Relaxed structures: Mg2SnS3

One point defect at a time was put into Mg2SnS3: S vacancy (site 1 of 2); S vacancy (site 2 of 2); Sn vacancy. The perfect cell has 30 atoms. Its lattice was held, and the atoms relaxed.

Mg2SnS3 (Immm), relaxed in r2SCAN:
{"group": "Immm", "cell": {"a": 3.794, "b": 5.535, "c": 11.574}, "sites": [["Mg", "4i", 0, 0, 0.1666], ["S", "2b", 0, 0.5, 0.5], ["S", "4j", 0, 0.5, 0.1838], ["Sn", "2c", 0, 0, 0.5]]}

A neutral S vacancy (site 1 of 2) in Mg2SnS3 (Immm), 30-atom cell, relaxed in r2SCAN:
29
Lattice="5.6914 2.7676 -5.7868 5.6914 2.7676 5.7868 7.5885 -5.5353 0" pbc="T T T"
Mg 13.298 -2.714 -3.808
S 9.453 -0.091 -3.644
S 7.734 2.965 -2.271
S 11.383 -2.768 -2.025
Mg 11.34 -0.134 -1.913
Mg 7.588 0 -1.924
Mg 3.837 0.134 -1.913
Mg 14.978 -0.043 -1.813
Sn 5.786 -2.811 -0.111
Sn 9.391 2.811 -0.111
Sn 13.28 2.768 -0.088
S 1.998 -0.004 0
S 5.71 -0.005 -0.046
S 9.467 0.005 -0.046
S 13.179 0.004 0
S 17.074 0 -0.036
Sn 9.782 -2.765 0.275
Sn 12.983 -2.77 0.275
Mg 3.852 -0.274 1.851
Mg 7.588 0 1.892
Mg 11.325 0.274 1.851
Mg 15.159 -0.054 1.979
S 11.415 2.858 2.143
S 7.49 -2.789 2.153
S 7.687 2.789 2.153
S 13.134 -0.198 3.516
S 9.503 -0.223 3.572
S 5.674 0.223 3.572
Mg 5.89 2.811 3.974

A neutral S vacancy (site 1 of 2) in Mg2SnS3 (Immm), 30-atom cell, relaxed in PBEsol:
29
Lattice="5.6643 2.745 -5.744 5.6643 2.745 5.744 7.5524 -5.4899 0" pbc="T T T"
Mg 13.223 -2.707 -3.797
S 9.426 -0.08 -3.648
S 7.65 2.879 -2.205
S 11.307 2.902 -2.172
S 11.329 -2.745 -2.027
Mg 11.305 -0.084 -1.9
Mg 7.552 0 -1.916
Mg 3.8 0.084 -1.9
Mg 14.969 -0.045 -1.82
Sn 5.736 -2.763 -0.084
S 16.993 0 -0.057
Sn 13.217 2.745 -0.073
Sn 9.369 2.763 -0.084
S 1.954 0.004 -0.002
S 5.679 0.002 -0.042
S 9.426 -0.002 -0.042
S 13.151 -0.004 -0.002
Sn 9.71 -2.742 0.273
Sn 12.947 -2.748 0.273
Mg 3.803 -0.224 1.845
Mg 11.301 0.224 1.845
Mg 7.552 0 1.874
Mg 15.098 -0.038 1.947
S 7.496 -2.749 2.112
S 7.608 2.749 2.112
S 11.343 2.825 2.096
S 13.119 -0.135 3.539
S 9.463 -0.157 3.572
Mg 5.801 2.79 3.924

A neutral S vacancy (site 2 of 2) in Mg2SnS3 (Immm), 30-atom cell, relaxed in r2SCAN:
{"group": "C2/m", "cell": {"a": 12.657, "b": 11.574, "c": 9.393, "beta": 117.96}, "sites": [["Mg", "4g", 0, 0.339, 0], ["Mg", "8j", 0.1067, 0.1719, 0.3969], ["Mg", "8j", 0.2028, 0.3336, 0.8081], ["S", "4h", 0, 0.3067, 0.5], ["S", "4i", 0.11, 0.5, 0.9127], ["S", "4i", 0.1999, 0, 0.3046], ["S", "8j", 0.0981, 0.1847, 0.9002], ["S", "8j", 0.2019, 0.322, 0.2999], ["Sn", "2a", 0, 0, 0], ["Sn", "4i", 0.0904, 0.5, 0.3902], ["Sn", "4i", 0.1647, 0, 0.7522]]}

A neutral S vacancy (site 2 of 2) in Mg2SnS3 (Immm), 30-atom cell, relaxed in PBEsol:
{"group": "C2/m", "cell": {"a": 12.589, "b": 11.488, "c": 9.337, "beta": 118.13}, "sites": [["Mg", "4g", 0, 0.3392, 0], ["Mg", "8j", 0.1061, 0.1698, 0.398], ["Mg", "8j", 0.2025, 0.3344, 0.8067], ["S", "4h", 0, 0.3088, 0.5], ["S", "4i", 0.1133, 0.5, 0.9179], ["S", "4i", 0.2022, 0, 0.3052], ["S", "8j", 0.0979, 0.1836, 0.8993], ["S", "8j", 0.2012, 0.3219, 0.2993], ["Sn", "2a", 0, 0, 0], ["Sn", "4i", 0.0895, 0.5, 0.3895], ["Sn", "4i", 0.1668, 0, 0.7549]]}

A neutral Sn vacancy in Mg2SnS3 (Immm), 30-atom cell, relaxed in r2SCAN:
{"group": "C2/m", "cell": {"a": 12.657, "b": 11.574, "c": 9.393, "beta": 117.96}, "sites": [["Mg", "4h", 0, 0.1746, 0.5], ["Mg", "8j", 0.0952, 0.3332, 0.8859], ["Mg", "8j", 0.2039, 0.168, 0.3042], ["S", "2b", 0, 0.5, 0], ["S", "4g", 0, 0.1835, 0], ["S", "4i", 0.1141, 0, 0.4198], ["S", "4i", 0.208, 0.5, 0.8139], ["S", "8j", 0.1026, 0.3214, 0.396], ["S", "8j", 0.1963, 0.1798, 0.794], ["Sn", "4i", 0.1025, 0, 0.903], ["Sn", "4i", 0.1897, 0.5, 0.3065]]}

A neutral Sn vacancy in Mg2SnS3 (Immm), 30-atom cell, relaxed in PBEsol:
{"group": "C2/m", "cell": {"a": 12.589, "b": 11.488, "c": 9.337, "beta": 118.13}, "sites": [["Mg", "4h", 0, 0.173, 0.5], ["Mg", "8j", 0.0968, 0.3341, 0.888], ["Mg", "8j", 0.2037, 0.1673, 0.3048], ["S", "2b", 0, 0.5, 0], ["S", "4g", 0, 0.1817, 0], ["S", "4i", 0.1103, 0, 0.4159], ["S", "4i", 0.2075, 0.5, 0.8113], ["S", "8j", 0.1019, 0.3207, 0.3961], ["S", "8j", 0.1985, 0.1781, 0.7971], ["Sn", "4i", 0.1011, 0, 0.9021], ["Sn", "4i", 0.1907, 0.5, 0.3056]]}
